Relaxed structures: ZrB12

Biaxial strain was applied to ZrB12 in the (001) plane. Positive strain is tensile. The atoms and the rest of the lattice relaxed, so that the only stress is the imposed one.

ZrB12 (Fm-3m), -1% biaxial strain in the (001) plane, relaxed in r2SCAN (our DFT code):
{"group": "I4/mmm", "cell": {"a": 5.175, "c": 7.43}, "sites": [["B", "8j", 0, 0.3387, 0.5], ["B", "16m", 0.17, 0.17, 0.3304], ["Zr", "2a", 0, 0, 0]]}

ZrB12 (Fm-3m), -1% biaxial strain in the (001) plane, relaxed in PBEsol (our DFT code):
{"group": "I4/mmm", "cell": {"a": 5.155, "c": 7.405}, "sites": [["B", "8j", 0, 0.3384, 0.5], ["B", "16m", 0.17, 0.17, 0.3306], ["Zr", "2a", 0, 0, 0]]}

ZrB12 (Fm-3m), -1% biaxial strain in the (001) plane, relaxed in OFR2 (VASP):
{"group": "I4/mmm", "cell": {"a": 5.187, "c": 7.45}, "sites": [["B", "8j", 0, 0.3391, 0.5], ["B", "16m", 0.1702, 0.1702, 0.3303], ["Zr", "2a", 0, 0, 0]]}

ZrB12 (Fm-3m), -1% biaxial strain in the (001) plane, relaxed in HSE06 (our DFT code):
{"group": "I4/mmm", "cell": {"a": 5.157, "c": 7.403}, "sites": [["B", "8j", 0, 0.3386, 0.5], ["B", "16m", 0.17, 0.17, 0.3305], ["Zr", "2a", 0, 0, 0]]}

ZrB12 (Fm-3m), +1% biaxial strain in the (001) plane, relaxed in r2SCAN (our DFT code):
{"group": "I4/mmm", "cell": {"a": 5.279, "c": 7.356}, "sites": [["B", "8j", 0, 0.3398, 0.5], ["B", "16m", 0.1693, 0.1693, 0.3303], ["Zr", "2a", 0, 0, 0]]}

ZrB12 (Fm-3m), +1% biaxial strain in the (001) plane, relaxed in PBEsol (our DFT code):
{"group": "I4/mmm", "cell": {"a": 5.26, "c": 7.326}, "sites": [["B", "8j", 0, 0.3396, 0.5], ["B", "16m", 0.1691, 0.1691, 0.3304], ["Zr", "2a", 0, 0, 0]]}

ZrB12 (Fm-3m), +1% biaxial strain in the (001) plane, relaxed in OFR2 (VASP):
{"group": "I4/mmm", "cell": {"a": 5.292, "c": 7.372}, "sites": [["B", "8j", 0, 0.3402, 0.5], ["B", "16m", 0.1695, 0.1695, 0.3301], ["Zr", "2a", 0, 0, 0]]}

ZrB12 (Fm-3m), +1% biaxial strain in the (001) plane, relaxed in HSE06 (our DFT code):
{"group": "I4/mmm", "cell": {"a": 5.261, "c": 7.333}, "sites": [["B", "8j", 0, 0.3397, 0.5], ["B", "16m", 0.1692, 0.1692, 0.3304], ["Zr", "2a", 0, 0, 0]]}

ZrB12 (Fm-3m), +2% biaxial strain in the (001) plane, relaxed in r2SCAN (our DFT code):
{"group": "I4/mmm", "cell": {"a": 5.331, "c": 7.321}, "sites": [["B", "8j", 0, 0.3402, 0.5], ["B", "16m", 0.169, 0.169, 0.3303], ["Zr", "2a", 0, 0, 0]]}

ZrB12 (Fm-3m), +2% biaxial strain in the (001) plane, relaxed in PBEsol (our DFT code):
{"group": "I4/mmm", "cell": {"a": 5.312, "c": 7.29}, "sites": [["B", "8j", 0, 0.3401, 0.5], ["B", "16m", 0.1687, 0.1687, 0.3303], ["Zr", "2a", 0, 0, 0]]}

ZrB12 (Fm-3m), +2% biaxial strain in the (001) plane, relaxed in OFR2 (VASP):
{"group": "I4/mmm", "cell": {"a": 5.344, "c": 7.335}, "sites": [["B", "8j", 0, 0.3406, 0.5], ["B", "16m", 0.1691, 0.1691, 0.33], ["Zr", "2a", 0, 0, 0]]}

ZrB12 (Fm-3m), +2% biaxial strain in the (001) plane, relaxed in HSE06 (our DFT code):
{"group": "I4/mmm", "cell": {"a": 5.313, "c": 7.299}, "sites": [["B", "8j", 0, 0.3401, 0.5], ["B", "16m", 0.1689, 0.1689, 0.3303], ["Zr", "2a", 0, 0, 0]]}

ZrB12 (Fm-3m), +2% biaxial strain in the (001) plane, other dimensions held, relaxed in r2SCAN (our DFT code):
{"group": "I4/mmm", "cell": {"a": 5.331, "c": 7.392}, "sites": [["B", "8j", 0, 0.3398, 0.5], ["B", "16m", 0.1692, 0.1692, 0.3303], ["Zr", "2a", 0, 0, 0]]}

ZrB12 (Fm-3m), +2% biaxial strain in the (001) plane, other dimensions held, relaxed in PBEsol (our DFT code):
{"group": "I4/mmm", "cell": {"a": 5.312, "c": 7.364}, "sites": [["B", "8j", 0, 0.3397, 0.5], ["B", "16m", 0.169, 0.169, 0.3304], ["Zr", "2a", 0, 0, 0]]}

ZrB12 (Fm-3m), +2% biaxial strain in the (001) plane, other dimensions held, relaxed in OFR2 (VASP):
{"group": "I4/mmm", "cell": {"a": 5.344, "c": 7.41}, "sites": [["B", "8j", 0, 0.3403, 0.5], ["B", "16m", 0.1693, 0.1693, 0.3301], ["Zr", "2a", 0, 0, 0]]}

ZrB12 (Fm-3m), +2% biaxial strain in the (001) plane, other dimensions held, relaxed in HSE06 (our DFT code):
{"group": "I4/mmm", "cell": {"a": 5.313, "c": 7.367}, "sites": [["B", "8j", 0, 0.3398, 0.5], ["B", "16m", 0.1691, 0.1691, 0.3304], ["Zr", "2a", 0, 0, 0]]}
